Relaxed structures: Te

Films of Te with (0001) faces were cut to different thicknesses. Each has the bulk's composition, and bare surfaces. The in-plane lattice was held at the bulk's, and all atoms relaxed.

The (0001) surface of Te (P3221), 9.9 Å film, relaxed in r2SCAN:
5
Lattice="4.6222 0 0 -2.3111 4.003 0 0 0 20.9431" pbc="T T F"
Te 0.71 1.258 6.986
Te -1.601 3.089 8.561
Te 3.021 0 10.472
Te 0.71 0.914 12.382
Te 3.021 2.745 13.957

The (0001) surface of Te (P3221), 13.9 Å film, relaxed in r2SCAN:
7
Lattice="4.6222 0 0 -2.3111 4.003 0 0 0 24.9147" pbc="T T F"
Te 0.96 1.033 6.906
Te -1.554 2.937 8.534
Te 1.103 3.852 10.477
Te 0.524 0.908 12.457
Te 2.785 2.881 14.438
Te 3.321 0.123 16.38
Te 0.415 1.348 18.009

The (0001) surface of Te (P3221), 13.9 Å film, relaxed in PBE:
7
Lattice="4.5188 0 0 -2.2594 3.9134 0 0 0 24.9147" pbc="T T F"
Te 0.967 0.951 6.909
Te -1.36 2.701 8.584
Te 1.073 3.778 10.49
Te 0.609 1.056 12.457
Te 2.736 2.818 14.425
Te 3.02 0.173 16.331
Te 0.34 1.313 18.005

The (0001) surface of Te (P3221), 17.9 Å film, relaxed in r2SCAN:
9
Lattice="4.6222 0 0 -2.3111 4.003 0 0 0 28.8863" pbc="T T F"
Te 1.112 1.278 6.919
Te -1.406 3.177 8.554
Te 3.538 0.052 10.468
Te 0.663 1.071 12.526
Te -1.746 3.024 14.443
Te 1.052 3.964 16.36
Te 0.497 0.965 18.418
Te 2.574 2.807 20.332
Te 0.649 3.679 21.968

The (0001) surface of Te (P3221), 17.9 Å film, relaxed in PBE:
9
Lattice="4.5188 0 0 -2.2594 3.9134 0 0 0 28.8863" pbc="T T F"
Te 1.009 1.203 6.856
Te -1.336 2.942 8.567
Te 3.339 0.041 10.43
Te 0.702 1.204 12.548
Te -1.707 2.957 14.443
Te 0.865 3.907 16.338
Te 0.554 1.042 18.457
Te 2.639 2.629 20.319
Te 0.713 3.641 22.03
